Relaxed structures: Ga2PSb

One point defect at a time was put into Ga2PSb: Ga vacancy (site 5 of 6); Sb vacancy (site 1 of 3); Ga interstitial. The perfect cell has 24 atoms. Its lattice was held, and the atoms relaxed.

A neutral Ga vacancy (site 5 of 6) in Ga2PSb (P1), 24-atom cell, relaxed in r2SCAN:
23
Lattice="0.0004 -8.1904 -0.0004 2.3791 -4.0956 -6.6892 8.2392 2.0474 6.6585" pbc="T T T"
Ga 2.41 -8.224 -6.486
Ga 2.474 -4.051 -6.41
Ga 1.206 -10.224 -3.374
Ga 4.894 -8.237 -3.416
Ga 4.91 -4.029 -3.415
P 7.144 -8.186 -2.591
P 7.144 -4.109 -2.628
Sb 3.568 -6.133 -2.487
Sb 3.742 -2.059 -2.079
Ga 7.216 -8.194 -0.167
Ga 7.222 -4.085 -0.231
Ga 3.235 -6.157 0.17
Sb 5.636 -2.055 0.432
Sb 5.862 -6.128 0.739
P 9.464 -4.083 0.699
P 9.456 -8.199 0.865
P 2.294 -4.129 0.933
P 2.346 -0.016 0.947
Ga 9.451 -4.097 3.05
Ga 5.682 -2.051 3.197
Ga 5.829 -6.144 3.355
Sb 8.187 -2.09 4.141
Sb 8.275 -6.088 4.274

A neutral Ga vacancy (site 5 of 6) in Ga2PSb (P1), 24-atom cell, relaxed in PBEsol:
23
Lattice="0.0009 -8.1656 -0.0007 2.3647 -4.0836 -6.6701 8.2107 2.041 6.6473" pbc="T T T"
Ga 2.434 -8.206 -6.483
Ga 2.488 -4.047 -6.403
Ga 1.217 -10.189 -3.405
Ga 4.842 -8.262 -3.42
Ga 4.86 -3.975 -3.407
P 7.084 -8.175 -2.559
P 7.092 -4.081 -2.594
Sb 3.561 -6.118 -2.485
Sb 3.618 -2.055 -2.01
Ga 7.211 -4.04 -0.205
Ga 7.203 -8.215 -0.145
Ga 3.21 -6.132 0.166
Sb 5.561 -2.054 0.51
Sb 5.834 -6.115 0.734
P 9.451 -4.078 0.686
P 9.442 -8.178 0.854
P 2.346 -4.056 0.885
P 2.385 -0.05 0.917
Ga 9.423 -4.081 3.033
Ga 5.657 -2.046 3.226
Ga 5.796 -6.121 3.352
Sb 8.167 -2.073 4.134
Sb 8.244 -6.068 4.256

A neutral Sb vacancy (site 1 of 3) in Ga2PSb (P1), 24-atom cell, relaxed in r2SCAN:
23
Lattice="0.0004 -8.1904 -0.0004 2.3791 -4.0956 -6.6892 8.2392 2.0474 6.6585" pbc="T T T"
Ga 2.459 -4.106 -6.569
Ga 2.345 -8.149 -6.05
Ga 4.844 -8.115 -3.36
Ga 4.973 -4.174 -3.359
P 7.174 -8.182 -2.576
Sb 3.33 -6.068 -2.593
P 7.265 -4.25 -2.608
Sb 3.553 -2.091 -2.57
Ga 7.209 -8.165 -0.2
Ga 7.232 -4.143 -0.244
Ga 3.337 -6.147 0.038
Ga 3.352 -2.026 0.063
P 9.464 -8.194 0.712
Sb 5.95 -2.076 0.717
Sb 5.88 -6.139 0.795
P 9.412 -4.034 0.783
P 2.319 -4.076 0.92
P 2.346 -0.001 0.929
Ga 9.294 -0.209 3.116
Ga 8.964 -3.654 3.178
Ga 6.188 -2.204 3.347
Ga 5.787 -6.2 3.442
Sb 8.302 -6.127 4.137

A neutral Sb vacancy (site 1 of 3) in Ga2PSb (P1), 24-atom cell, relaxed in PBEsol:
23
Lattice="0.0009 -8.1656 -0.0007 2.3647 -4.0836 -6.6701 8.2107 2.041 6.6473" pbc="T T T"
Ga 2.447 -4.084 -6.572
Ga 2.311 -8.134 -5.932
Ga 4.832 -8.093 -3.331
Ga 4.977 -4.152 -3.347
P 7.173 -8.131 -2.581
Sb 3.279 -6.036 -2.589
P 7.273 -4.229 -2.61
Sb 3.472 -2.097 -2.593
Ga 7.23 -4.135 -0.253
Ga 7.212 -8.129 -0.216
Ga 3.314 -6.124 0.041
Ga 3.327 -2.026 0.043
P 9.422 -8.19 0.742
Sb 5.928 -2.067 0.687
Sb 5.858 -6.118 0.795
P 9.374 -4.007 0.814
P 2.309 -4.063 0.941
P 2.342 -0.004 0.934
Ga 8.86 -3.558 3.194
Ga 9.102 -0.39 3.151
Ga 6.228 -2.171 3.307
Ga 5.819 -6.156 3.441
Sb 8.357 -6.115 4.098

A neutral Ga interstitial in Ga2PSb (P1), 24-atom cell, relaxed in r2SCAN:
25
Lattice="0.0004 -8.1904 -0.0004 2.3791 -4.0956 -6.6892 8.2392 2.0474 6.6585" pbc="T T T"
Ga 2.481 -8.215 -6.503
Ga 2.356 -4.079 -6.531
Ga 4.859 -4.092 -3.513
Ga 4.952 -8.19 -3.431
Sb 3.524 -10.19 -2.612
Sb 3.537 -6.183 -2.596
P 7.12 -8.191 -2.527
P 7.057 -4.098 -2.473
Ga 4.733 -4.084 -0.804
Ga 7.256 -8.19 -0.165
Ga 7.342 -4.103 -0.013
Ga 3.305 -6.25 0.071
Ga 3.305 -1.949 0.065
P 9.476 -8.174 0.728
P 9.574 -4.113 0.772
Sb 5.894 -6.203 0.86
P 2.394 -4.103 0.889
Sb 5.904 -1.984 0.874
P 2.233 0.002 0.855
Ga 9.341 -8.187 3.064
Ga 9.351 -4.094 3.1
Ga 5.725 -6.162 3.47
Ga 5.748 -2.036 3.491
Sb 8.213 -6.147 4.185
Sb 8.243 -2.038 4.207

A neutral Ga interstitial in Ga2PSb (P1), 24-atom cell, relaxed in PBEsol:
25
Lattice="0.0009 -8.1656 -0.0007 2.3647 -4.0836 -6.6701 8.2107 2.041 6.6473" pbc="T T T"
Ga 2.484 -8.193 -6.477
Ga 2.33 -4.064 -6.513
Ga 4.84 -4.079 -3.512
Ga 4.937 -8.164 -3.42
Sb 3.507 -10.16 -2.605
Sb 3.516 -6.163 -2.591
P 7.096 -8.168 -2.515
P 7.016 -4.089 -2.444
Ga 4.715 -4.073 -0.811
Ga 7.225 -8.166 -0.163
Ga 7.317 -4.096 0.006
Ga 3.29 -6.232 0.069
Ga 3.291 -1.935 0.065
P 9.438 -8.144 0.724
P 9.548 -4.106 0.774
P 2.214 0.005 0.846
Sb 5.865 -6.188 0.868
P 2.405 -4.087 0.885
Sb 5.88 -1.98 0.881
Ga 9.303 -8.166 3.054
Ga 9.306 -4.08 3.095
Ga 5.699 -6.152 3.475
Ga 5.725 -2.023 3.496
Sb 8.184 -6.133 4.181
Sb 8.214 -2.029 4.211
